Relaxed structures: VW2MoSi8

In VW2MoSi8, every V atom was replaced by Nb or Ta. Each began in the structure of VW2MoSi8, and the atoms and the lattice relaxed within its symmetry.

VW2MoSi8 (P2/m), relaxed in LDA (SIESTA):
{"group": "P2/m", "cell": {"a": 4.483, "b": 4.471, "c": 7.756, "beta": 90.14}, "sites": [["Mo", "1e", 0.5, 0.5, 0], ["Si", "2m", 0.2433, 0, 0.4184], ["Si", "2m", 0.2496, 0, 0.0827], ["Si", "2n", 0.0001, 0.5, 0.8279], ["Si", "2n", 0.4984, 0.5, 0.3381], ["V", "1f", 0, 0.5, 0.5], ["W", "2m", 0.2515, 0, 0.7498]]}

NbW2MoSi8 (P2/m), relaxed in r2SCAN (VASP):
{"group": "P2/m", "cell": {"a": 4.561, "b": 4.558, "c": 7.898, "beta": 90.03}, "sites": [["Mo", "1e", 0.5, 0.5, 0], ["Nb", "1f", 0, 0.5, 0.5], ["Si", "2m", 0.2497, 0, 0.4165], ["Si", "2m", 0.2517, 0, 0.0823], ["Si", "2n", 0.0022, 0.5, 0.8341], ["Si", "2n", 0.4996, 0.5, 0.3313], ["W", "2m", 0.2494, 0, 0.7521]]}

NbW2MoSi8 (P2/m), relaxed in PBE (VASP):
{"group": "P2/m", "cell": {"a": 4.591, "b": 4.579, "c": 7.939, "beta": 90.17}, "sites": [["Mo", "1e", 0.5, 0.5, 0], ["Nb", "1f", 0, 0.5, 0.5], ["Si", "2m", 0.2497, 0, 0.4166], ["Si", "2m", 0.2517, 0, 0.0825], ["Si", "2n", 0.0018, 0.5, 0.8342], ["Si", "2n", 0.4994, 0.5, 0.3315], ["W", "2m", 0.2493, 0, 0.7521]]}

NbW2MoSi8 (P2/m), relaxed in LDA (SIESTA):
{"group": "P2/m", "cell": {"a": 4.537, "b": 4.52, "c": 7.839, "beta": 90.26}, "sites": [["Mo", "1e", 0.5, 0.5, 0], ["Nb", "1f", 0, 0.5, 0.5], ["Si", "2m", 0.2496, 0, 0.4165], ["Si", "2m", 0.2515, 0, 0.0825], ["Si", "2n", 0.0016, 0.5, 0.8341], ["Si", "2n", 0.4992, 0.5, 0.3318], ["W", "2m", 0.2495, 0, 0.7522]]}

TaW2MoSi8 (P2/m), relaxed in PBE (VASP):
{"group": "P2/m", "cell": {"a": 4.589, "b": 4.582, "c": 7.94, "beta": 90.1}, "sites": [["Mo", "1e", 0.5, 0.5, 0], ["Si", "2m", 0.2497, 0, 0.4163], ["Si", "2m", 0.2515, 0, 0.0821], ["Si", "2n", 0.002, 0.5, 0.8346], ["Si", "2n", 0.4988, 0.5, 0.3312], ["Ta", "1f", 0, 0.5, 0.5], ["W", "2m", 0.2492, 0, 0.7519]]}

TaW2MoSi8 (P2/m), relaxed in LDA (SIESTA):
{"group": "P2/m", "cell": {"a": 4.532, "b": 4.519, "c": 7.835, "beta": 90.19}, "sites": [["Mo", "1e", 0.5, 0.5, 0], ["Si", "2m", 0.2493, 0, 0.4164], ["Si", "2m", 0.2512, 0, 0.0823], ["Si", "2n", 0.0017, 0.5, 0.8341], ["Si", "2n", 0.4986, 0.5, 0.332], ["Ta", "1f", 0, 0.5, 0.5], ["W", "2m", 0.2495, 0, 0.7518]]}
